Relaxed structures: TaSe2

In TaSe2, one Se atom in 16 (site 1 of 4) was replaced by P, As or Bi. All runs used one cell of 24 atoms, in which the atoms and the lattice relaxed.

TaSe2 (R3m), relaxed in SCAN+rVV10 (VASP):
{"group": "R3m", "cell": {"a": 3.455, "c": 38.059}, "sites": [["Se", "3a", 0, 0, 0.2904], ["Se", "3a", 0, 0, 0.4564], ["Se", "3a", 0, 0, 0.543], ["Se", "3a", 0, 0, 0.7099], ["Ta", "3a", 0, 0, 0.0002], ["Ta", "3a", 0, 0, 0.1663]]}

P substituting for Se (site 1 of 4) in TaSe2 (R3m), 1 in 16, relaxed in r2SCAN+D3(BJ) (our DFT code):
{"group": "R3m", "cell": {"a": 6.931, "c": 37.625}, "sites": [["P", "3a", 0, 0, 0.7073], ["Se", "3a", 0, 0, 0.2914], ["Se", "3a", 0, 0, 0.4577], ["Se", "3a", 0, 0, 0.5421], ["Se", "9b", 0.0025, 0.5013, 0.5442], ["Se", "9b", 0.0036, 0.5018, 0.4555], ["Se", "9b", 0.1668, 0.3335, 0.0438], ["Se", "9b", 0.1675, 0.3349, 0.6231], ["Ta", "3a", 0, 0, 0.0006], ["Ta", "3a", 0, 0, 0.8335], ["Ta", "9b", 0.0147, 0.5073, 0.8333], ["Ta", "9b", 0.1729, 0.3458, 0.3342]]}

P substituting for Se (site 1 of 4) in TaSe2 (R3m), 1 in 16, relaxed in rVV10 (our DFT code):
{"group": "R3m", "cell": {"a": 7.025, "c": 37.986}, "sites": [["P", "3a", 0, 0, 0.7076], ["Se", "3a", 0, 0, 0.291], ["Se", "3a", 0, 0, 0.4572], ["Se", "3a", 0, 0, 0.5427], ["Se", "9b", 0.0022, 0.5011, 0.5447], ["Se", "9b", 0.0033, 0.5017, 0.4551], ["Se", "9b", 0.1669, 0.3339, 0.0443], ["Se", "9b", 0.1675, 0.3351, 0.6225], ["Ta", "3a", 0, 0, 0.0006], ["Ta", "3a", 0, 0, 0.8336], ["Ta", "9b", 0.0135, 0.5067, 0.8334], ["Ta", "9b", 0.1733, 0.3466, 0.3342]]}

P substituting for Se (site 1 of 4) in TaSe2 (R3m), 1 in 16, relaxed in SCAN+rVV10 (VASP):
{"group": "R3m", "cell": {"a": 6.908, "c": 37.879}, "sites": [["P", "3a", 0, 0, 0.7071], ["Se", "3a", 0, 0, 0.2917], ["Se", "3a", 0, 0, 0.458], ["Se", "3a", 0, 0, 0.5417], ["Se", "9b", 0.0026, 0.5013, 0.5438], ["Se", "9b", 0.0034, 0.5017, 0.4558], ["Se", "9b", 0.1668, 0.3336, 0.0437], ["Se", "9b", 0.1675, 0.335, 0.6234], ["Ta", "3a", 0, 0, 0.0007], ["Ta", "3a", 0, 0, 0.8334], ["Ta", "9b", 0.015, 0.5075, 0.8333], ["Ta", "9b", 0.173, 0.3459, 0.3343]]}

P substituting for Se (site 1 of 4) in TaSe2 (R3m), 1 in 16, relaxed in HSE06+D3(BJ) (our DFT code):
{"group": "R3m", "cell": {"a": 6.799, "c": 35.961}, "sites": [["P", "3a", 0, 0, 0.2901], ["Se", "3a", 0, 0, 0.456], ["Se", "3a", 0, 0, 0.5443], ["Se", "3a", 0, 0, 0.7111], ["Se", "9b", 0.0002, 0.5001, 0.2872], ["Se", "9b", 0.001, 0.5005, 0.7127], ["Se", "9b", 0.1679, 0.3358, 0.7869], ["Se", "9b", 0.1689, 0.3378, 0.8799], ["Ta", "3a", 0, 0, 0.1662], ["Ta", "3a", 0, 0, 0.9997], ["Ta", "9b", 0.0107, 0.5054, 0.9992], ["Ta", "9b", 0.1742, 0.3483, 0.4999]]}

As substituting for Se (site 1 of 4) in TaSe2 (R3m), 1 in 16, relaxed in r2SCAN+D3(BJ) (our DFT code):
{"group": "R3m", "cell": {"a": 6.931, "c": 37.736}, "sites": [["As", "3a", 0, 0, 0.2892], ["Se", "3a", 0, 0, 0.4579], ["Se", "3a", 0, 0, 0.5422], ["Se", "3a", 0, 0, 0.7092], ["Se", "9b", 0.0009, 0.5005, 0.7104], ["Se", "9b", 0.1668, 0.3336, 0.6234], ["Se", "9b", 0.168, 0.3359, 0.7891], ["Se", "9b", 0.1684, 0.3367, 0.8775], ["Ta", "3a", 0, 0, 0.1664], ["Ta", "3a", 0, 0, 0.9999], ["Ta", "9b", 0.0081, 0.5041, 0.9998], ["Ta", "9b", 0.1738, 0.3477, 0.4999]]}

As substituting for Se (site 1 of 4) in TaSe2 (R3m), 1 in 16, relaxed in SCAN+rVV10 (VASP):
{"group": "R3m", "cell": {"a": 6.909, "c": 37.893}, "sites": [["As", "3a", 0, 0, 0.7106], ["Se", "3a", 0, 0, 0.2909], ["Se", "3a", 0, 0, 0.4582], ["Se", "3a", 0, 0, 0.5418], ["Se", "9b", 0.0002, 0.5001, 0.7099], ["Se", "9b", 0.0025, 0.5013, 0.544], ["Se", "9b", 0.0032, 0.5016, 0.456], ["Se", "9b", 0.1672, 0.3344, 0.6231], ["Ta", "3a", 0, 0, 0.0002], ["Ta", "3a", 0, 0, 0.8336], ["Ta", "9b", 0.0146, 0.5073, 0.8335], ["Ta", "9b", 0.1707, 0.3414, 0.3335]]}

As substituting for Se (site 1 of 4) in TaSe2 (R3m), 1 in 16, relaxed in HSE06+D3(BJ) (our DFT code):
{"group": "R3m", "cell": {"a": 6.801, "c": 36.022}, "sites": [["As", "3a", 0, 0, 0.2866], ["Se", "3a", 0, 0, 0.4558], ["Se", "3a", 0, 0, 0.5442], ["Se", "3a", 0, 0, 0.7118], ["Se", "9b", 0.0004, 0.5002, 0.7129], ["Se", "9b", 0.1668, 0.3337, 0.621], ["Se", "9b", 0.1678, 0.3357, 0.7868], ["Se", "9b", 0.1686, 0.3373, 0.8796], ["Ta", "3a", 0, 0, 0.0002], ["Ta", "3a", 0, 0, 0.1661], ["Ta", "9b", 0.0067, 0.5034, 0.9999], ["Ta", "9b", 0.1738, 0.3476, 0.4998]]}

Bi substituting for Se (site 1 of 4) in TaSe2 (R3m), 1 in 16, relaxed in r2SCAN+D3(BJ) (our DFT code):
{"group": "R3m", "cell": {"a": 6.925, "c": 38.263}, "sites": [["Bi", "3a", 0, 0, 0.7202], ["Se", "3a", 0, 0, 0.2883], ["Se", "3a", 0, 0, 0.4558], ["Se", "3a", 0, 0, 0.5461], ["Se", "9b", 0.0027, 0.5014, 0.7079], ["Se", "9b", 0.1668, 0.3335, 0.622], ["Se", "9b", 0.1681, 0.3362, 0.7921], ["Se", "9b", 0.1681, 0.3363, 0.8768], ["Ta", "3a", 0, 0, 0.8348], ["Ta", "3a", 0, 0, 0.9982], ["Ta", "9b", 0.0055, 0.5027, 0.9973], ["Ta", "9b", 0.1748, 0.3496, 0.1678]]}

Bi substituting for Se (site 1 of 4) in TaSe2 (R3m), 1 in 16, relaxed in rVV10 (our DFT code):
{"group": "R3m", "cell": {"a": 7.02, "c": 38.716}, "sites": [["Bi", "3a", 0, 0, 0.2794], ["Se", "3a", 0, 0, 0.4536], ["Se", "3a", 0, 0, 0.5442], ["Se", "3a", 0, 0, 0.7125], ["Se", "9b", 0.0001, 0.5, 0.712], ["Se", "9b", 0.0026, 0.5013, 0.4559], ["Se", "9b", 0.0029, 0.5014, 0.5415], ["Se", "9b", 0.1679, 0.3357, 0.6251], ["Ta", "3a", 0, 0, 0.002], ["Ta", "3a", 0, 0, 0.1651], ["Ta", "9b", 0.0142, 0.5071, 0.1653], ["Ta", "9b", 0.1697, 0.3395, 0.3362]]}

Bi substituting for Se (site 1 of 4) in TaSe2 (R3m), 1 in 16, relaxed in SCAN+rVV10 (VASP):
{"group": "R3m", "cell": {"a": 6.908, "c": 38.38}, "sites": [["Bi", "3a", 0, 0, 0.7196], ["Se", "3a", 0, 0, 0.2887], ["Se", "3a", 0, 0, 0.4558], ["Se", "3a", 0, 0, 0.5459], ["Se", "9b", 0.0024, 0.5012, 0.7079], ["Se", "9b", 0.1668, 0.3336, 0.6222], ["Se", "9b", 0.1679, 0.3358, 0.7922], ["Se", "9b", 0.1681, 0.3363, 0.8765], ["Ta", "3a", 0, 0, 0.8346], ["Ta", "3a", 0, 0, 0.9984], ["Ta", "9b", 0.0046, 0.5023, 0.9975], ["Ta", "9b", 0.175, 0.35, 0.1677]]}

Bi substituting for Se (site 1 of 4) in TaSe2 (R3m), 1 in 16, relaxed in HSE06+D3(BJ) (our DFT code):
{"group": "R3m", "cell": {"a": 6.788, "c": 36.655}, "sites": [["Bi", "3a", 0, 0, 0.2776], ["Se", "3a", 0, 0, 0.4516], ["Se", "3a", 0, 0, 0.5464], ["Se", "3a", 0, 0, 0.7145], ["Se", "9b", 0.0006, 0.5003, 0.7139], ["Se", "9b", 0.0031, 0.5015, 0.4545], ["Se", "9b", 0.0035, 0.5017, 0.543], ["Se", "9b", 0.168, 0.3361, 0.623], ["Ta", "3a", 0, 0, 0.002], ["Ta", "3a", 0, 0, 0.165], ["Ta", "9b", 0.0171, 0.5086, 0.1653], ["Ta", "9b", 0.1706, 0.3412, 0.3362]]}
